Relaxed structures: VRu

In VRu, one V atom in 16 was replaced by Cr, Fe or Hf. All runs used one cell of 32 atoms, in which the atoms and the lattice relaxed.

Cr substituting for V in VRu (Pm-3m), 1 in 16, spin-polarized, relaxed in r2SCAN+rVV10 (doubtful: the cells may be in different spin or electronic states, so their differences needn't come from the stated change):
{"group": "Fm-3m", "cell": {"a": 11.953}, "sites": [["Cr", "4a", 0, 0, 0], ["Ru", "32f", 0.1228, 0.1228, 0.3772], ["Ru", "32f", 0.128, 0.128, 0.128], ["V", "4b", 0, 0, 0.5], ["V", "8c", 0.25, 0.25, 0.25], ["V", "24d", 0, 0.25, 0.25], ["V", "24e", 0, 0, 0.2438]]}

Fe substituting for V in VRu (Pm-3m), 1 in 16, spin-polarized, relaxed in r2SCAN (doubtful: the cells may be in different spin or electronic states, so their differences needn't come from the stated change):
{"group": "Fm-3m", "cell": {"a": 11.968}, "sites": [["Fe", "4a", 0, 0, 0], ["Ru", "32f", 0.1225, 0.1225, 0.3775], ["Ru", "32f", 0.1271, 0.1271, 0.1271], ["V", "4b", 0, 0, 0.5], ["V", "8c", 0.25, 0.25, 0.25], ["V", "24d", 0, 0.25, 0.25], ["V", "24e", 0, 0, 0.2424]]}

Fe substituting for V in VRu (Pm-3m), 1 in 16, spin-polarized, relaxed in PBEsol:
{"group": "Fm-3m", "cell": {"a": 11.874}, "sites": [["Fe", "4a", 0, 0, 0], ["Ru", "32f", 0.1221, 0.1221, 0.3779], ["Ru", "32f", 0.1273, 0.1273, 0.1273], ["V", "4b", 0, 0, 0.5], ["V", "8c", 0.25, 0.25, 0.25], ["V", "24d", 0, 0.25, 0.25], ["V", "24e", 0, 0, 0.2417]]}

Fe substituting for V in VRu (Pm-3m), 1 in 16, spin-polarized, relaxed in r2SCAN+rVV10 (doubtful: the cells may be in different spin or electronic states, so their differences needn't come from the stated change):
{"group": "Fm-3m", "cell": {"a": 11.937}, "sites": [["Fe", "4a", 0, 0, 0], ["Ru", "32f", 0.1226, 0.1226, 0.3774], ["Ru", "32f", 0.127, 0.127, 0.127], ["V", "4b", 0, 0, 0.5], ["V", "8c", 0.25, 0.25, 0.25], ["V", "24d", 0, 0.25, 0.25], ["V", "24e", 0, 0, 0.2425]]}

Hf substituting for V in VRu (Pm-3m), 1 in 16, relaxed in r2SCAN+rVV10:
{"group": "Fm-3m", "cell": {"a": 11.983}, "sites": [["Hf", "4a", 0, 0, 0], ["Ru", "32f", 0.1237, 0.1237, 0.3763], ["Ru", "32f", 0.1291, 0.1291, 0.1291], ["V", "4b", 0, 0, 0.5], ["V", "8c", 0.25, 0.25, 0.25], ["V", "24d", 0, 0.25, 0.25], ["V", "24e", 0, 0, 0.2518]]}
